Crystal record: Zr2VS4Te2 (Cm)

The starting structure is that of ZrS2 (P-3m1), with 1/3 of the Zr replaced by V and 1/3 of the S replaced by Te in one ordered arrangement.

How was it computed?
Structure relaxed by r2SCAN+D3(BJ) in the program VASP. Also run on that structure: the hybrid HSE06+D3(BJ) (VASP). Relaxed separately: rev-vdW-DF2 (VASP).

Computing times, on virtual CPUs of a shared Intel Xeon server
Method | k-points | One run
r2SCAN+D3(BJ) (VASP) | 10×10×4 | not given
r2SCAN+D3(BJ) (GPAW) | 10×10×4 | 46 min on 8 CPUs
rev-vdW-DF2 (VASP) | 10×10×4 | not given
HSE06+D3(BJ) (VASP) | 5×5×2 | not given
PBEsol+DMFT (w2dynamics) | 10×10×4 | not given
One run is the wall time to compute the 9-atom cell from scratch, at fixed geometry with those k-points, plus any analysis of its bands, orbitals and charges, which differs between methods. DMFT's k-points and times are for primitive cells, which can have fewer atoms, and one run covers its bands and all the iterations of its loop.

r2SCAN+D3(BJ) tends to overstate a metal's moments. The formation energy's elemental references include the S8 molecule. The density of states is a broadened average over interpolated bands, and can be 20% or more from the value at the Fermi level itself. The spins were started parallel, and another order may lie lower. The k-mesh alone can make changes of about 3% in the density of states, so its trend here is hardly resolved.

Where are the atoms?
data_Zr2VS4Te2
_symmetry_space_group_name_H-M 'Cm'
_symmetry_Int_Tables_number 8
_cell_length_a 14.13
_cell_length_b 3.614
_cell_length_c 9.469
_cell_angle_alpha 90
_cell_angle_beta 111.44
_cell_angle_gamma 90
loop_
_atom_site_label
_atom_site_fract_x
_atom_site_fract_y
_atom_site_fract_z
S1 0.1915 0 0.1796
S2 0.816 0 0.8395
S3 0.8457 0 0.4784
S4 0.4785 0 0.1813
V1 0.6668 0 0.3247
Zr1 0.0022 0 0.0181
Zr2 0.3313 0 0.6568
Te1 0.5541 0 0.8114
Te2 0.1138 0 0.5101

What does the calculation predict?
Property | Method and value
Formation energy (eV/atom) | r2SCAN+D3(BJ) gives −1.302, rev-vdW-DF2 gives −1.163
Spin moment per atom (μB) | r2SCAN+D3(BJ) gives 0.15, HSE06+D3(BJ) gives 0.20, rev-vdW-DF2 gives 0.14
Volume per atom (Å³) | r2SCAN+D3(BJ) gives 25.00, rev-vdW-DF2 gives 24.33
Density of states at E_F (states/eV per atom) | r2SCAN+D3(BJ) gives 0.40, rev-vdW-DF2 gives 0.49

It has no band gap in r2SCAN+D3(BJ). Dynamical mean-field theory (PBEsol+DMFT in w2dynamics; U = 4.9 eV and J = 0.64 eV on V d; a static U of 3 eV on S p and 2 eV on Te p) describes the paramagnet at 600 K. Such results depend on U and J, and some true Mott insulators stay metals. The paramagnet is a metal whose quasiparticles are damped, so its mass enhancement is rough. It has a mass enhancement of 2.2 and unscreened d moments of up to 1.4 μB.